Relaxed structures: PbCdTe2

Hydrostatic pressure was applied to PbCdTe2. The atoms and the lattice relaxed at each pressure.

PbCdTe2 (P-6m2), unstable to distortion according to a learned potential, relaxed in rev-vdW-DF2 (VASP):
{"group": "P-6m2", "cell": {"a": 4.587, "c": 18.308}, "sites": [["Cd", "2i", "2/3", "1/3", 0.3489], ["Pb", "2g", 0, 0, 0.0989], ["Te", "2h", "1/3", "2/3", 0.3933], ["Te", "2i", "2/3", "1/3", 0.1825]]}

PbCdTe2 (P-6m2), at 1.5 GPa, relaxed in rev-vdW-DF2 (VASP):
{"group": "P-6m2", "cell": {"a": 4.5, "c": 17.759}, "sites": [["Cd", "2i", "2/3", "1/3", 0.3499], ["Pb", "2g", 0, 0, 0.097], ["Te", "2h", "1/3", "2/3", 0.3997], ["Te", "2i", "2/3", "1/3", 0.1848]]}

PbCdTe2 (P-6m2), at 3 GPa, relaxed in rev-vdW-DF2 (VASP):
{"group": "P-6m2", "cell": {"a": 4.381, "c": 17.742}, "sites": [["Cd", "2i", "2/3", "1/3", 0.3471], ["Pb", "2g", 0, 0, 0.0944], ["Te", "2h", "1/3", "2/3", 0.4039], ["Te", "2i", "2/3", "1/3", 0.1859]]}

PbCdTe2 (P-6m2), at 4.5 GPa, relaxed in rev-vdW-DF2 (VASP) (doubtful):
{"group": "P-6m2", "cell": {"a": 4.034, "c": 18.874}, "sites": [["Cd", "2i", "2/3", "1/3", 0.3311], ["Pb", "2g", 0, 0, 0.0863], ["Te", "2h", "1/3", "2/3", 0.4095], ["Te", "2i", "2/3", "1/3", 0.1849]]}
